Relaxed structures: TaSe2

In TaSe2, one Ta atom in 16 (site 2 of 3) was replaced by Ti, La or W. All runs used one cell of 48 atoms, in which the atoms and the lattice relaxed.

Ti substituting for Ta (site 2 of 3) in TaSe2 (P-6m2), 1 in 16, relaxed in r2SCAN+D3(BJ):
{"group": "P-6m2", "cell": {"a": 6.905, "c": 25.686}, "sites": [["Se", "2g", 0, 0, 0.0622], ["Se", "2h", "1/3", "2/3", 0.1871], ["Se", "2h", "1/3", "2/3", 0.3114], ["Se", "2i", "2/3", "1/3", 0.4381], ["Se", "6n", 0.1645, 0.329, 0.435], ["Se", "6n", 0.3359, 0.168, 0.1839], ["Se", "6n", 0.3365, 0.1682, 0.3144], ["Se", "6n", 0.5013, 0.0025, 0.0652], ["Ta", "1e", "2/3", "1/3", 0], ["Ta", "2i", "2/3", "1/3", 0.2489], ["Ta", "3j", 0.1735, 0.347, 0], ["Ta", "3k", 0.0184, 0.5092, 0.5], ["Ta", "6n", 0.1595, 0.319, 0.2491], ["Ti", "1b", 0, 0, 0.5]]}

Ti substituting for Ta (site 2 of 3) in TaSe2 (P-6m2), 1 in 16, relaxed in rVV10:
{"group": "P-6m2", "cell": {"a": 6.999, "c": 25.831}, "sites": [["Se", "2g", 0, 0, 0.0655], ["Se", "2h", "1/3", "2/3", 0.1836], ["Se", "2h", "1/3", "2/3", 0.3144], ["Se", "2i", "2/3", "1/3", 0.437], ["Se", "6n", 0.1645, 0.329, 0.4342], ["Se", "6n", 0.3334, 0.1667, 0.1834], ["Se", "6n", 0.3337, 0.1668, 0.3145], ["Se", "6n", 0.5, 0.0001, 0.0655], ["Ta", "1e", "2/3", "1/3", 0], ["Ta", "2i", "2/3", "1/3", 0.2488], ["Ta", "3j", 0.1668, 0.3336, 0], ["Ta", "3k", 0.0165, 0.5083, 0.5], ["Ta", "6n", 0.1664, 0.3329, 0.2488], ["Ti", "1b", 0, 0, 0.5]]}

Ti substituting for Ta (site 2 of 3) in TaSe2 (P-6m2), 1 in 16, relaxed in HSE06+D3(BJ):
{"group": "P-6m2", "cell": {"a": 6.798, "c": 24.525}, "sites": [["Se", "2g", 0, 0, 0.0646], ["Se", "2h", "1/3", "2/3", 0.1841], ["Se", "2h", "1/3", "2/3", 0.3135], ["Se", "2i", "2/3", "1/3", 0.4351], ["Se", "6n", 0.1641, 0.3282, 0.4319], ["Se", "6n", 0.3366, 0.1683, 0.18], ["Se", "6n", 0.3376, 0.1688, 0.317], ["Se", "6n", 0.5017, 0.0035, 0.0685], ["Ta", "1e", "2/3", "1/3", 0], ["Ta", "2i", "2/3", "1/3", 0.248], ["Ta", "3j", 0.1746, 0.3492, 0], ["Ta", "3k", 0.0178, 0.5089, 0.5], ["Ta", "6n", 0.1588, 0.3177, 0.2484], ["Ti", "1b", 0, 0, 0.5]]}

La substituting for Ta (site 2 of 3) in TaSe2 (P-6m2), 1 in 16, relaxed in r2SCAN+D3(BJ):
{"group": "P-6m2", "cell": {"a": 6.993, "c": 25.666}, "sites": [["La", "1b", 0, 0, 0.5], ["Se", "2g", 0, 0, 0.0665], ["Se", "2h", "1/3", "2/3", 0.1861], ["Se", "2h", "1/3", "2/3", 0.309], ["Se", "2i", "2/3", "1/3", 0.439], ["Se", "6n", 0.0027, 0.5013, 0.0631], ["Se", "6n", 0.1807, 0.3614, 0.4309], ["Se", "6n", 0.3368, 0.1684, 0.3127], ["Se", "6n", 0.337, 0.1685, 0.1829], ["Ta", "1e", "2/3", "1/3", 0], ["Ta", "2i", "2/3", "1/3", 0.2476], ["Ta", "3j", 0.1594, 0.3188, 0], ["Ta", "3k", 0.0266, 0.5133, 0.5], ["Ta", "6n", 0.1587, 0.3174, 0.2476]]}

La substituting for Ta (site 2 of 3) in TaSe2 (P-6m2), 1 in 16, relaxed in rVV10:
{"group": "P-6m2", "cell": {"a": 7.096, "c": 25.653}, "sites": [["La", "1b", 0, 0, 0.5], ["Se", "2g", 0, 0, 0.0635], ["Se", "2h", "1/3", "2/3", 0.1847], ["Se", "2h", "1/3", "2/3", 0.3099], ["Se", "2i", "2/3", "1/3", 0.438], ["Se", "6n", 0.1805, 0.361, 0.4296], ["Se", "6n", 0.336, 0.168, 0.1813], ["Se", "6n", 0.3363, 0.1682, 0.3135], ["Se", "6n", 0.5009, 0.0019, 0.0659], ["Ta", "1e", "2/3", "1/3", 0], ["Ta", "2i", "2/3", "1/3", 0.2471], ["Ta", "3j", 0.172, 0.3441, 0], ["Ta", "3k", 0.0262, 0.5131, 0.5], ["Ta", "6n", 0.1591, 0.3182, 0.2473]]}

La substituting for Ta (site 2 of 3) in TaSe2 (P-6m2), 1 in 16, relaxed in HSE06+D3(BJ):
{"group": "P-6m2", "cell": {"a": 6.889, "c": 24.38}, "sites": [["La", "1b", 0, 0, 0.5], ["Se", "2g", 0, 0, 0.0703], ["Se", "2h", "1/3", "2/3", 0.1827], ["Se", "2h", "1/3", "2/3", 0.3107], ["Se", "2i", "2/3", "1/3", 0.436], ["Se", "6n", 0.0036, 0.5018, 0.0662], ["Se", "6n", 0.1804, 0.3607, 0.4272], ["Se", "6n", 0.3374, 0.1687, 0.3156], ["Se", "6n", 0.3385, 0.1692, 0.1788], ["Ta", "1e", "2/3", "1/3", 0], ["Ta", "2i", "2/3", "1/3", 0.247], ["Ta", "3j", 0.1584, 0.3169, 0], ["Ta", "3k", 0.026, 0.513, 0.5], ["Ta", "6n", 0.1578, 0.3156, 0.2468]]}

W substituting for Ta (site 2 of 3) in TaSe2 (P-6m2), 1 in 16, relaxed in r2SCAN+D3(BJ):
{"group": "P-6m2", "cell": {"a": 6.885, "c": 25.686}, "sites": [["Se", "2g", 0, 0, 0.0668], ["Se", "2h", "1/3", "2/3", 0.1823], ["Se", "2h", "1/3", "2/3", 0.3162], ["Se", "2i", "2/3", "1/3", 0.4333], ["Se", "6n", 0.0019, 0.501, 0.0639], ["Se", "6n", 0.1656, 0.3312, 0.4367], ["Se", "6n", 0.3312, 0.1656, 0.313], ["Se", "6n", 0.3312, 0.1656, 0.1854], ["Ta", "1e", "2/3", "1/3", 0], ["Ta", "2i", "2/3", "1/3", 0.2491], ["Ta", "3j", 0.1607, 0.3213, 0], ["Ta", "3k", 0.5057, 0.0115, 0.5], ["Ta", "6n", 0.173, 0.3459, 0.2491], ["W", "1b", 0, 0, 0.5]]}

W substituting for Ta (site 2 of 3) in TaSe2 (P-6m2), 1 in 16, relaxed in rVV10:
{"group": "P-6m2", "cell": {"a": 6.979, "c": 25.85}, "sites": [["Se", "2g", 0, 0, 0.0657], ["Se", "2h", "1/3", "2/3", 0.1835], ["Se", "2h", "1/3", "2/3", 0.3148], ["Se", "2i", "2/3", "1/3", 0.4329], ["Se", "6n", 0.0001, 0.5001, 0.0656], ["Se", "6n", 0.1656, 0.3311, 0.4356], ["Se", "6n", 0.3332, 0.1666, 0.1835], ["Se", "6n", 0.3333, 0.1666, 0.3146], ["Ta", "1e", "2/3", "1/3", 0], ["Ta", "2i", "2/3", "1/3", 0.2488], ["Ta", "3j", 0.1664, 0.3328, 0], ["Ta", "3k", 0.5045, 0.009, 0.5], ["Ta", "6n", 0.1667, 0.3334, 0.2489], ["W", "1b", 0, 0, 0.5]]}

W substituting for Ta (site 2 of 3) in TaSe2 (P-6m2), 1 in 16, relaxed in HSE06+D3(BJ):
{"group": "P-6m2", "cell": {"a": 6.782, "c": 24.408}, "sites": [["Se", "2g", 0, 0, 0.0705], ["Se", "2h", "1/3", "2/3", 0.1779], ["Se", "2h", "1/3", "2/3", 0.3197], ["Se", "2i", "2/3", "1/3", 0.4301], ["Se", "6n", 0.0021, 0.501, 0.0671], ["Se", "6n", 0.1653, 0.3305, 0.4332], ["Se", "6n", 0.3306, 0.1653, 0.1819], ["Se", "6n", 0.3306, 0.1653, 0.3157], ["Ta", "1e", "2/3", "1/3", 0], ["Ta", "2i", "2/3", "1/3", 0.2486], ["Ta", "3j", 0.1604, 0.3208, 0], ["Ta", "3k", 0.5046, 0.0092, 0.5], ["Ta", "6n", 0.174, 0.3481, 0.2485], ["W", "1b", 0, 0, 0.5]]}
